Relaxed structures: Ga4As3Bi

Biaxial strain was applied to Ga4As3Bi in the (001) plane. Positive strain is tensile. The atoms and the rest of the lattice relaxed, so that the only stress is the imposed one.

Ga4As3Bi (Pmm2), -1.5% biaxial strain in the (001) plane, relaxed in r2SCAN (VASP):
{"group": "Pmm2", "cell": {"a": 4.058, "b": 8.136, "c": 5.911}, "sites": [["As", "1a", 0, 0, 0.7507], ["As", "2h", 0.5, 0.2387, 0.2506], ["Bi", "1b", 0, 0.5, 0.7506], ["Ga", "1c", 0.5, 0, 0.5117], ["Ga", "1d", 0.5, 0.5, 0.4617], ["Ga", "2g", 0, 0.2315, 0.012]]}

Ga4As3Bi (Pmm2), -1.5% biaxial strain in the (001) plane, relaxed in PBEsol (VASP):
{"group": "Pmm2", "cell": {"a": 4.049, "b": 8.124, "c": 5.91}, "sites": [["As", "1a", 0, 0, 0.7504], ["As", "2h", 0.5, 0.2384, 0.2506], ["Bi", "1b", 0, 0.5, 0.7512], ["Ga", "1c", 0.5, 0, 0.512], ["Ga", "1d", 0.5, 0.5, 0.4608], ["Ga", "2g", 0, 0.2312, 0.0121]]}

Ga4As3Bi (Pmm2), -0.75% biaxial strain in the (001) plane, relaxed in r2SCAN (VASP):
{"group": "Pmm2", "cell": {"a": 4.089, "b": 8.198, "c": 5.873}, "sites": [["As", "1a", 0, 0, 0.7505], ["As", "2h", 0.5, 0.2389, 0.2505], ["Bi", "1b", 0, 0.5, 0.751], ["Ga", "1c", 0.5, 0, 0.5114], ["Ga", "1d", 0.5, 0.5, 0.4622], ["Ga", "2g", 0, 0.2313, 0.012]]}

Ga4As3Bi (Pmm2), -0.75% biaxial strain in the (001) plane, relaxed in PBEsol (VASP):
{"group": "Pmm2", "cell": {"a": 4.079, "b": 8.186, "c": 5.869}, "sites": [["As", "1a", 0, 0, 0.7502], ["As", "2h", 0.5, 0.2388, 0.2506], ["Bi", "1b", 0, 0.5, 0.7515], ["Ga", "1c", 0.5, 0, 0.5116], ["Ga", "1d", 0.5, 0.5, 0.4613], ["Ga", "2g", 0, 0.2312, 0.0121]]}

Ga4As3Bi (Pmm2), +0.75% biaxial strain in the (001) plane, relaxed in r2SCAN (VASP):
{"group": "Pmm2", "cell": {"a": 4.151, "b": 8.322, "c": 5.799}, "sites": [["As", "1a", 0, 0, 0.7504], ["As", "2h", 0.5, 0.2393, 0.2504], ["Bi", "1b", 0, 0.5, 0.7511], ["Ga", "1c", 0.5, 0, 0.5111], ["Ga", "1d", 0.5, 0.5, 0.4625], ["Ga", "2g", 0, 0.2313, 0.012]]}

Ga4As3Bi (Pmm2), +0.75% biaxial strain in the (001) plane, relaxed in PBEsol (VASP):
{"group": "Pmm2", "cell": {"a": 4.141, "b": 8.31, "c": 5.787}, "sites": [["As", "1a", 0, 0, 0.7499], ["As", "2h", 0.5, 0.2394, 0.2505], ["Bi", "1b", 0, 0.5, 0.7519], ["Ga", "1c", 0.5, 0, 0.511], ["Ga", "1d", 0.5, 0.5, 0.4621], ["Ga", "2g", 0, 0.2311, 0.012]]}

Ga4As3Bi (Pmm2), +1.5% biaxial strain in the (001) plane, relaxed in r2SCAN (VASP):
{"group": "Pmm2", "cell": {"a": 4.182, "b": 8.384, "c": 5.759}, "sites": [["As", "1a", 0, 0, 0.7502], ["As", "2h", 0.5, 0.2396, 0.2504], ["Bi", "1b", 0, 0.5, 0.7515], ["Ga", "1c", 0.5, 0, 0.5107], ["Ga", "1d", 0.5, 0.5, 0.4629], ["Ga", "2g", 0, 0.2311, 0.012]]}

Ga4As3Bi (Pmm2), +1.5% biaxial strain in the (001) plane, relaxed in PBEsol (VASP):
{"group": "Pmm2", "cell": {"a": 4.172, "b": 8.372, "c": 5.746}, "sites": [["As", "1a", 0, 0, 0.7497], ["As", "2h", 0.5, 0.2396, 0.2505], ["Bi", "1b", 0, 0.5, 0.7522], ["Ga", "1c", 0.5, 0, 0.5107], ["Ga", "1d", 0.5, 0.5, 0.4625], ["Ga", "2g", 0, 0.231, 0.012]]}

Ga4As3Bi (Pmm2), +1.5% biaxial strain in the (001) plane, other dimensions held, relaxed in r2SCAN (VASP):
{"group": "Pmm2", "cell": {"a": 4.182, "b": 8.384, "c": 5.838}, "sites": [["As", "1a", 0, 0, 0.7506], ["As", "2h", 0.5, 0.2395, 0.2504], ["Bi", "1b", 0, 0.5, 0.7511], ["Ga", "1c", 0.5, 0, 0.5107], ["Ga", "1d", 0.5, 0.5, 0.4633], ["Ga", "2g", 0, 0.2312, 0.0118]]}

Ga4As3Bi (Pmm2), +1.5% biaxial strain in the (001) plane, other dimensions held, relaxed in PBEsol (VASP):
{"group": "Pmm2", "cell": {"a": 4.172, "b": 8.372, "c": 5.828}, "sites": [["As", "1a", 0, 0, 0.7502], ["As", "2h", 0.5, 0.2395, 0.2505], ["Bi", "1b", 0, 0.5, 0.7517], ["Ga", "1c", 0.5, 0, 0.5108], ["Ga", "1d", 0.5, 0.5, 0.4626], ["Ga", "2g", 0, 0.2311, 0.0119]]}
